Crystal record: MgNiFe4O8 (F-43m)

This crystal was built from MgNiCr4O8 (I-4m2; itself made from NiCr2O4 by substitution) by replacing Cr by Fe.

The geometry is from PBEsol (VASP, 520 eV cutoff) under symmetry constraints. Values from the machine-learned potential PET-OMat-S follow a separate relaxation.

Computing times, on virtual CPUs of a shared server
Method | k-points | One run
PBEsol (VASP) | 8×8×8 | 2.8 min on 6 CPUs
PET-OMat-S | n/a | under 1 s on 1 CPU
One run is the wall time to compute the 14-atom cell from scratch, at fixed geometry with those k-points, plus any analysis of its bands, orbitals and charges, which differs between methods.

The density of states is a broadened average over interpolated bands, and can be 20% or more from the value at the Fermi level itself. PBEsol often misses the gap of magnetic compounds like this one. The spins were started parallel, and another order may lie lower.

data_MgNiFe4O8
_symmetry_space_group_name_H-M 'F-43m'
_symmetry_Int_Tables_number 216
_cell_length_a 8.059
_cell_length_b 8.059
_cell_length_c 8.059
_cell_angle_alpha 90
_cell_angle_beta 90
_cell_angle_gamma 90
loop_
_atom_site_label
_atom_site_fract_x
_atom_site_fract_y
_atom_site_fract_z
O1 0.1135 0.1135 0.3865
O2 0.139 0.139 0.861
Mg1 0 0 0
Fe1 0.1237 0.1237 0.6237
Ni1 0.25 0.25 0.25

At 0 K, PET-OMat-S finds no imaginary vibration at the zone centre.

Property | PBEsol | PET-OMat-S
Formation energy (eV/atom) | −1.435 | n/a
Spin moment per atom (μB) | 0.43 | n/a
Volume per atom (Å³) | 9.35 | 10.23
Bulk modulus (GPa) | n/a | 46
Density of states within 0.4 eV of E_F (states/eV per atom) | 0.79 | n/a

It has no band gap in PBEsol, and the states at the Fermi level are mainly Fe d. The force field rigid-ion Morse disagrees on the bulk modulus, giving 186 GPa.

The measured saturation moment per atom is 0.2132 μB at 5 K (Kassem et al., 2020; on samples of about this composition whose sites are disordered; it includes the orbital moment), while PBEsol gives 0.43 μB. The measured band gap is 1.85 eV (Shirzad Choubari et al., 2023; one of 2 reports; on samples of about this composition whose sites are disordered), while PBEsol gives 0.00 eV.